Relaxed structures: WGeSiO6

Hydrostatic pressure was applied to WGeSiO6. The atoms and the lattice relaxed at each pressure.

WGeSiO6 (P2), at 3 GPa, relaxed in rev-vdW-DF2 (VASP):
{"group": "P2", "cell": {"a": 5.31, "b": 4.586, "c": 5.796, "beta": 104.39}, "sites": [["Ge", "1b", 0, 0.5184, 0.5], ["O", "2e", 0.2288, 0.6107, 0.9081], ["O", "2e", 0.2343, 0.7817, 0.4338], ["O", "2e", 0.4841, 0.1783, 0.2685], ["Si", "1d", 0.5, 0.957, 0.5], ["W", "1c", 0.5, 0.3832, 0]]}

WGeSiO6 (P2), at 6 GPa, relaxed in rev-vdW-DF2 (VASP):
{"group": "P2", "cell": {"a": 5.26, "b": 4.344, "c": 5.784, "beta": 104.56}, "sites": [["Ge", "1b", 0, 0.4896, 0.5], ["O", "2e", 0.2265, 0.6355, 0.9071], ["O", "2e", 0.2327, 0.7654, 0.4292], ["O", "2e", 0.4832, 0.1816, 0.2688], ["Si", "1d", 0.5, 0.95, 0.5], ["W", "1c", 0.5, 0.3955, 0]]}

WGeSiO6 (P2), at 9 GPa, relaxed in rev-vdW-DF2 (VASP):
{"group": "P2", "cell": {"a": 5.224, "b": 4.151, "c": 5.794, "beta": 104.81}, "sites": [["Ge", "1b", 0, 0.4645, 0.5], ["O", "2e", 0.2252, 0.6557, 0.9079], ["O", "2e", 0.2313, 0.7527, 0.4272], ["O", "2e", 0.4822, 0.1852, 0.2697], ["Si", "1d", 0.5, 0.9449, 0.5], ["W", "1c", 0.5, 0.4034, 0]]}
